Crystal record: Al8N7As (Fmm2)

Al8N7As was modelled from Ga8P7As (Fmm2; itself made from GaP by substitution) by replacing Ga by Al, then replacing P by N.

How was it computed?
We optimised the atoms and lattice with plane-wave r2SCAN in VASP, keeping the symmetry. We then ran G0W0@r2SCAN (VASP) on the result. For comparison we relaxed it with PBEsol (VASP).

Computing times, on virtual CPUs of a shared Intel Xeon server
Method | k-points | One run
r2SCAN (VASP) | 4×4×4 | 3.7 min on 1 CPU
PBEsol (VASP) | 4×4×4 | 2.1 min on 1 CPU
HSE06 (VASP) | 3×3×3 | 4.9 min on 8 CPUs
G0W0@r2SCAN (VASP) | 3×3×3 | 9.7 min on 12 CPUs
evGW0@r2SCAN (VASP) | 2×2×2 | 7.3 min on 12 CPUs
One run is the wall time to compute the 16-atom cell from scratch, at fixed geometry with those k-points, plus any analysis of its bands, orbitals and charges, which differs between methods. Semilocal runs correct the energies, forces and stresses of HSE06 (VASP) for a coarse k-mesh, and a single run's time leaves them out.

The G0W0@r2SCAN gap is rough, as its basis and k-mesh aren't fully converged.

Where are the atoms?
The crystal is orthorhombic (Fmm2). Its primitive cell in extended XYZ format, in Å:
16
Lattice="0 6.4414 4.469 3.2108 0 4.469 3.2108 6.4414 0" pbc="T T T"
N 3.211 9.791 3.344
N 3.211 3.092 3.344
N 4.813 8.141 5.583
N 3.211 6.441 7.854
N 1.602 4.742 1.114
N 1.608 1.699 1.114
N 4.819 11.183 5.583
Al 1.605 3.221 4.405
Al 4.816 9.662 8.874
Al 3.211 8.378 2.103
Al 1.401 6.441 4.676
Al 3.211 4.505 2.103
Al 3.211 7.999 6.708
Al 5.02 6.441 4.676
Al 3.211 4.883 6.708
As 3.211 6.441 3.314

What is known of its stability?
At 0 K, PBEsol finds no imaginary vibration at the zone centre.

What does the calculation predict?
Property | r2SCAN | G0W0@r2SCAN | PBEsol
Band gap (eV) | 1.42 | 2.14 | 0.78
Formation energy (eV/atom) | −1.355 | n/a | −1.203
Volume per atom (Å³) | 11.55 | n/a | 11.61
Bulk modulus (GPa) | 180 | n/a | 171

In r2SCAN the gap is nearly direct; the valence edge is mainly N p and As p; the conduction edge is mainly N s and Al p. The self-consistent evGW0@r2SCAN in the program VASP gives a band gap of 2.22 eV.